Crystal record: La3Fe2AlO9 (Cmmm)

This crystal was derived from Bi3Fe2AlO9 (C2/m; itself made from BiFeO3 by substitution) by replacing Bi by La.

VASP relaxed the cell in PBEsol, with PBE PAW potentials (O, Al, Fe, La), a 520 eV cutoff, Gaussian smearing of 0.1 eV. That geometry also served for r2SCAN (VASP). A copy was also relaxed with the machine-learned potential PET-OMat-S.

Computing times, on virtual CPUs of a shared server
Method | k-points | One run
PBEsol (VASP) | 6×6×8 | 3.7 min on 16 CPUs
r2SCAN (VASP) | 6×6×8 | 11 min on 16 CPUs
PET-OMat-S | n/a | under 1 s on 1 CPU
One run is the wall time to compute the 15-atom cell from scratch, at fixed geometry with those k-points, plus any analysis of its bands, orbitals and charges, which differs between methods.

A machine-learned potential finds that this structure, once disturbed, distorts and gains at least 23 meV per atom. The density of states is a broadened average over interpolated bands, and can be 20% or more from the value at the Fermi level itself. PBEsol often misses the gap of magnetic compounds like this one. Bulk La3Fe2AlO9 was computed with parallel spins. At its relaxed geometry under PBEsol, one antiparallel start ends about 350 meV per magnetic atom higher, and no other order was tried.

The crystal is orthorhombic (Cmmm). Its primitive cell in fractional coordinates:
a, b, c = 8.518, 8.518, 3.797 Å; α, β, γ = 90°, 90°, 143.15°
O 0.1656 0.8344 0
O 0.5 0 0.5
O 0.3373 0.1736 0.5
O 0.5 0.5 0
O 0.8264 0.6627 0.5
O 0.6627 0.8264 0.5
O 0.8344 0.1656 0
O 0.1736 0.3373 0.5
O 0 0.5 0.5
Al 0.5 0.5 0.5
Fe 0.168 0.832 0.5
Fe 0.832 0.168 0.5
La 0.6648 0.3352 0
La 0 0 0
La 0.3352 0.6648 0

Property | PBEsol | PET-OMat-S | r2SCAN
Formation energy (eV/atom) | −2.794 | n/a | n/a
Spin moment per atom (μB) | 0.40 | n/a | 0.53
Volume per atom (Å³) | 11.01 | 11.86 | n/a
Density of states within 0.4 eV of E_F (states/eV per atom) | 0.33 | n/a | 0.24

It has no band gap in PBEsol, and the states at the Fermi level are mainly Fe d.

At 0 K, PET-OMat-S finds it unstable, with imaginary vibration at the zone centre (down to 111i cm⁻¹).